SrCaMgBiSb (Cmc21)

This crystal was modelled from SrCaMgAsSb (Cmc21) by replacing As by Bi.

Method
Our DFT code relaxed the cell in r2SCAN, with our DFT code's soft PAW datasets, plane waves to 500 eV, Gaussian smearing of 0.02 eV. That geometry also served for the hybrid HSE06 (VASP).

Computing times, on virtual CPUs of a shared AMD EPYC server
Method | k-points | One run
r2SCAN (our DFT code) | 6×4×6 | 3 min on 1 CPU
revTPSS (VASP) | 6×4×6 | not given
sX-LDA (VASP) | 3×2×3 | not given
HSE06 (VASP) | 3×2×3 | not given
One run is the wall time to compute the 10-atom cell from scratch, at fixed geometry with those k-points, plus any analysis of its bands, orbitals and charges, which differs between methods.

Spin-orbit coupling is left out of the properties listed below, though the crystal holds Bi and Sb. For the thermal conductivity, force constants were fitted to randomly displaced supercells, with k-meshes of their own, for the phonons' Boltzmann equation with three-phonon, four-phonon and isotope scattering. The crystal is perfect, ordered and at its 0 K volume, and conduction and scattering by electrons are left out. With r2SCAN or PBEsol, half of about 90 measured crystals came within a fifth and nine in ten within a factor of 2, not counting the softest and most anharmonic, for which no value is given. Heat that tunnels between modes is added, by Wigner's formula. A random alloy can conduct several times less than an ordered one, and tens of times less if its masses differ widely. A learned potential lacks long-range dipole forces, and is typically 10 to 25% from DFT.

Structure
The crystal is orthorhombic (Cmc21). Its primitive cell in fractional coordinates:
a, b, c = 4.758, 7.407, 9.468 Å; α, β, γ = 90°, 75.45°, 90°
Mg 0.4049 0.6792 0.1902
Mg 0.5951 0.1792 0.8098
Ca 0.021 0.8468 0.9581
Ca 0.979 0.3468 0.0419
Bi 0.1714 0.0715 0.6572
Bi 0.8286 0.5715 0.3428
Sr 0.1957 0.5543 0.6086
Sr 0.8043 0.0543 0.3914
Sb 0.4399 0.0634 0.1202
Sb 0.5601 0.5634 0.8798

Stability
At 0 K, r2SCAN finds no imaginary vibration at the zone centre.

Properties
Method | Band gap (eV) | Formation energy (eV/atom) | Volume per atom (Å³) | Mean lattice thermal conductivity at 300 K (W/(m K))
r2SCAN | 0.68 | −1.049 | 32.30 | 1.62
HSE06 | 0.82 | n/a | n/a | n/a

In r2SCAN the gap is indirect; the valence edge is mainly Sb p and Bi p. PBEsol in our DFT code disagrees on the band gap, giving 0.16 eV. Local-orbital LDA in the program SIESTA disagrees on the band gap, giving 0.32 eV. Local-orbital rev-vdW-DF2 in the program CP2K has no result, as it failed a test of convergence.